Ba4SiGeTe4Se4 (Pm)

This crystal was built from Ba2SiS2Se2 (P21/m) by replacing 50% of the Si by Ge in an ordered pattern, then replacing S by Te.

The geometry is from r2SCAN (our DFT code, 500 eV cutoff) under symmetry constraints. Single-point runs followed with the hybrid HSE06 (our DFT code). Values from PBEsol (our DFT code) follow a separate relaxation.

Computing times, on virtual CPUs of a shared AMD EPYC server
Method | k-points | One run
r2SCAN (our DFT code) | 4×4×3 | 3.2 min on 2 CPUs
PBEsol (our DFT code) | 4×4×3 | 3 min on 1 CPU
r2SCAN+rVV10 (our DFT code) | 4×4×3 | 63 s on 2 CPUs
DD-RSH-CAM (VASP) | 2×2×2 | not given
HSE06 (our DFT code) | 2×2×2 | 51 s on 2 CPUs
One run is the wall time to compute the 14-atom cell from scratch, at fixed geometry with those k-points, plus any analysis of its bands, orbitals and charges, which differs between methods. One run of DD-RSH-CAM (VASP) leaves out the run for its permittivity.

A machine-learned potential finds that this structure, once disturbed, distorts and gains at least 12 meV per atom. Spin-orbit coupling is left out of the properties listed below, though the crystal holds Te.

The crystal is monoclinic, Pm (No. 6), with a = 7.074 Å, b = 7.689 Å, c = 9.531 Å, β = 109.5°. Its sites are Ge 1b (0.791, 1/2, 0.215); Si 1a (0.211, 0, 0.787); Te 2c (0.982, 0.257, 0.717), 2c (0.024, 0.236, 0.284); Se 1b (0.573, 1/2, 0.355), 1a (0.418, 0, 0.649), 1b (0.630, 1/2, 0.953), 1a (0.368, 0, 0.039); Ba 1b (0.210, 1/2, 0.043), 1a (0.789, 0, 0.955), 1b (0.325, 1/2, 0.595), 1a (0.674, 0, 0.408).

At 0 K, r2SCAN finds it unstable, with imaginary vibration at the zone centre (down to 41i cm⁻¹).

Property | r2SCAN | HSE06 | PBEsol
Band gap (eV) | 1.26 | 1.66 | 0.59
Formation energy (eV/atom) | −1.415 | n/a | −1.196
Volume per atom (Å³) | 34.90 | n/a | 32.59
Harmonic-mean electron mass (m_e) | 0.511 | n/a | 0.384

In r2SCAN the gap is indirect; the valence edge is mainly Te p. VdW-DF2 in the program VASP disagrees on the volume per atom, giving 38.19 Å³.